Relaxed structures: RhNi2Te6

Films of RhNi2Te6 with (10-10) faces were cut to different thicknesses. Each has the bulk's composition, and bare surfaces. Indices refer to the conventional cell of the ordered crystal (P-31m). On the hexagonal axes of the simpler crystal in which Ni and Rh aren't told apart, (10-10) is of the type {11-20}. The in-plane lattice was held at the bulk's, and all atoms relaxed.

RhNi2Te6 (P-31m), relaxed in PBEsol:
{"group": "P-31m", "cell": {"a": 6.725, "c": 5.146}, "sites": [["Ni", "2c", "1/3", "2/3", 0], ["Rh", "1a", 0, 0, 0], ["Te", "6k", 0, 0.3397, 0.2507]]}

RhNi2Te6 (P-31m), relaxed in r2SCAN+rVV10:
{"group": "P-31m", "cell": {"a": 6.748, "c": 5.292}, "sites": [["Ni", "2c", "1/3", "2/3", 0], ["Rh", "1a", 0, 0, 0], ["Te", "6k", 0, 0.3399, 0.2456]]}

The (10-10) surface of RhNi2Te6 (P-31m), 5.8 Å film, relaxed in r2SCAN:
9
Lattice="6.7727 0 0 0 5.4778 0 0 0 16.9568" pbc="T T F"
Te 2.062 1.271 6.551
Te 4.711 4.207 6.551
Ni 0 0 6.991
Rh 3.386 0 8.478
Te 5.488 1.574 8.478
Te 1.284 3.904 8.478
Ni 0 0 9.966
Te 2.062 1.271 10.406
Te 4.711 4.207 10.406

The (10-10) surface of RhNi2Te6 (P-31m), 5.8 Å film, relaxed in PBEsol:
9
Lattice="6.7248 0 0 0 5.1463 0 0 0 16.9568" pbc="T T F"
Te 2.079 1.252 6.546
Te 4.646 3.895 6.546
Ni 0 0 6.937
Rh 3.362 0 8.478
Te 5.464 1.526 8.478
Te 1.261 3.62 8.478
Ni 0 0 10.02
Te 2.079 1.252 10.411
Te 4.646 3.895 10.411

The (10-10) surface of RhNi2Te6 (P-31m), 5.8 Å film, relaxed in r2SCAN+rVV10:
9
Lattice="6.7484 0 0 0 5.2922 0 0 0 16.9568" pbc="T T F"
Te 2.065 1.271 6.542
Te 4.684 4.022 6.542
Ni 0 0 6.957
Rh 3.374 0 8.478
Te 5.474 1.548 8.478
Te 1.274 3.744 8.478
Ni 0 0 10
Te 2.065 1.271 10.415
Te 4.684 4.022 10.415

The (10-10) surface of RhNi2Te6 (P-31m), 11.6 Å film, relaxed in r2SCAN (doubtful: the cells may differ in a second way, such as a distortion that only some of them made, so their differences needn't come from the stated change):
18
Lattice="6.7727 0 0 0 5.4778 0 0 0 22.7805" pbc="T T F"
Te 2.185 1.064 6.431
Te 4.588 4.414 6.431
Ni 0 0 6.801
Te 5.638 1.394 8.479
Te 1.134 4.084 8.479
Rh 3.386 0 8.575
Ni 0 0 10.359
Te 2.209 1.29 10.487
Te 4.564 4.188 10.487
Te 5.596 1.29 12.294
Te 1.177 4.188 12.294
Ni 3.386 0 12.422
Rh 0 0 14.206
Te 2.252 1.394 14.302
Te 4.521 4.084 14.302
Ni 3.386 0 15.979
Te 5.571 1.064 16.349
Te 1.202 4.414 16.349

The (10-10) surface of RhNi2Te6 (P-31m), 11.6 Å film, relaxed in PBEsol:
18
Lattice="6.7248 0 0 0 5.1463 0 0 0 22.7805" pbc="T T F"
Te 2.035 1.299 6.613
Te 4.69 3.848 6.613
Ni 0 0 6.897
Rh 3.362 0 8.502
Te 5.544 1.417 8.517
Te 1.181 3.729 8.517
Ni 0 0 10.395
Te 2.163 1.265 10.454
Te 4.562 3.881 10.454
Te 5.525 1.265 12.327
Te 1.2 3.881 12.327
Ni 3.362 0 12.386
Rh 0 0 14.279
Te 2.182 1.417 14.264
Te 4.543 3.729 14.264
Ni 3.362 0 15.883
Te 5.397 1.299 16.167
Te 1.328 3.848 16.167

The (10-10) surface of RhNi2Te6 (P-31m), 11.6 Å film, relaxed in r2SCAN+rVV10:
18
Lattice="6.7484 0 0 0 5.2922 0 0 0 22.7805" pbc="T T F"
Te 2.033 1.302 6.59
Te 4.716 3.99 6.59
Ni 0 0 6.917
Rh 3.374 0 8.503
Te 5.559 1.443 8.505
Te 1.19 3.849 8.505
Ni 0 0 10.39
Te 2.17 1.275 10.453
Te 4.578 4.017 10.453
Te 5.544 1.275 12.327
Te 1.204 4.017 12.327
Ni 3.374 0 12.39
Rh 0 0 14.277
Te 2.184 1.443 14.275
Te 4.564 3.849 14.275
Ni 3.374 0 15.863
Te 5.407 1.302 16.191
Te 1.341 3.99 16.191

The (10-10) surface of RhNi2Te6 (P-31m), 17.5 Å film, relaxed in r2SCAN:
27
Lattice="6.7727 0 0 0 5.4778 0 0 0 28.6042" pbc="T T F"
Te 1.995 1.355 6.635
Te 4.777 4.123 6.635
Ni 0 0 7.034
Rh 3.386 0 8.48
Te 5.537 1.512 8.508
Te 1.236 3.966 8.508
Ni 0 0 10.399
Te 2.191 1.274 10.454
Te 4.581 4.203 10.454
Te 5.598 1.297 12.314
Te 1.174 4.181 12.314
Ni 3.386 0 12.371
Rh 0 0 14.302
Te 2.307 1.311 14.302
Te 4.466 4.167 14.302
Ni 3.386 0 16.233
Te 5.598 1.297 16.29
Te 1.174 4.181 16.29
Te 2.191 1.274 18.15
Te 4.581 4.203 18.15
Ni 0 0 18.205
Rh 3.386 0 20.124
Te 5.537 1.512 20.096
Te 1.236 3.966 20.096
Ni 0 0 21.57
Te 1.995 1.355 21.969
Te 4.777 4.123 21.969

The (10-10) surface of RhNi2Te6 (P-31m), 17.5 Å film, relaxed in PBEsol:
27
Lattice="6.7248 0 0 0 5.1463 0 0 0 28.6042" pbc="T T F"
Te 2.015 1.329 6.64
Te 4.71 3.817 6.64
Ni 0 0 6.954
Rh 3.362 0 8.489
Te 5.529 1.431 8.54
Te 1.195 3.715 8.54
Ni 0 0 10.427
Te 2.184 1.266 10.46
Te 4.541 3.881 10.46
Te 5.561 1.294 12.333
Te 1.163 3.853 12.333
Ni 3.362 0 12.374
Rh 0 0 14.302
Te 2.285 1.294 14.302
Te 4.439 3.852 14.302
Ni 3.362 0 16.23
Te 5.561 1.294 16.271
Te 1.163 3.853 16.271
Te 2.184 1.266 18.144
Te 4.541 3.881 18.144
Ni 0 0 18.177
Rh 3.362 0 20.115
Te 5.529 1.431 20.064
Te 1.195 3.715 20.064
Ni 0 0 21.65
Te 2.015 1.329 21.964
Te 4.71 3.817 21.964

The (10-10) surface of RhNi2Te6 (P-31m), 17.5 Å film, relaxed in r2SCAN+rVV10:
27
Lattice="6.7484 0 0 0 5.2922 0 0 0 28.6042" pbc="T T F"
Te 2.006 1.342 6.612
Te 4.743 3.95 6.612
Ni 0 0 6.979
Rh 3.374 0 8.478
Te 5.533 1.47 8.514
Te 1.215 3.822 8.514
Ni 0 0 10.412
Te 2.187 1.272 10.45
Te 4.561 4.02 10.45
Te 5.579 1.302 12.325
Te 1.169 3.991 12.325
Ni 3.374 0 12.371
Rh 0 0 14.302
Te 2.294 1.307 14.302
Te 4.454 3.985 14.302
Ni 3.374 0 16.233
Te 5.579 1.302 16.279
Te 1.169 3.991 16.279
Ni 0 0 18.192
Te 2.187 1.272 18.154
Te 4.561 4.02 18.154
Rh 3.374 0 20.126
Te 5.533 1.47 20.091
Te 1.215 3.822 20.091
Ni 0 0 21.625
Te 2.006 1.342 21.992
Te 4.743 3.95 21.992
